Tetragonal Mn3CuAs2 from first principles

The starting structure is that of Mn2As (P4/nmm), with 1/4 of the Mn replaced by Cu in one ordered arrangement.

PBEsol: plane-wave DFT (VASP), gave the structure
PET-OMat-S: machine-learned potential, relaxed for itself
r2SCAN: meta-GGA DFT (VASP), at the PBEsol geometry
LDA: plane-wave DFT (Quantum ESPRESSO), at the PBEsol geometry

Computing times, on virtual CPUs of a shared server
Method | k-points | One run
PBEsol (VASP) | 11×11×7 | not given
LDA (Quantum ESPRESSO) | 11×11×7 | 2.4 min on 6 CPUs
r2SCAN (VASP) | 11×11×7 | not given
PET-OMat-S | n/a | under 1 s on 1 CPU
One run is the wall time to compute the 6-atom cell from scratch, at fixed geometry with those k-points, plus any analysis of its bands, orbitals and charges, which differs between methods.

The density of states is a broadened average over interpolated bands, and can be 20% or more from the value at the Fermi level itself. The formation energy's elemental references include antiferromagnetic fcc Mn. The spins were started parallel, and another order may lie lower. The k-mesh alone can make changes of about 3% in the density of states, so its trend here is hardly resolved.

The crystal is tetragonal (P4mm). Its primitive cell in extended XYZ format, in Å:
6
Lattice="3.6593 0 0 0 3.6593 0 0 0 5.9498" pbc="T T T"
Mn 1.83 1.83 1.948
Mn 1.83 0 5.948
Mn 0 1.83 5.948
Cu 0 0 3.986
As 1.83 1.83 4.382
As 0 0 1.588

Property | Method and value
Formation energy (eV/atom) | PBEsol gives −0.136, PET-OMat-S gives −0.161
Bulk modulus (GPa) | PET-OMat-S gives 127
Density of states within 0.4 eV of E_F (states/eV per atom) | PBEsol gives 0.63, r2SCAN gives 0.40, LDA gives 0.71

At 0 K, PET-OMat-S finds no imaginary vibration in a supercell of 48 atoms.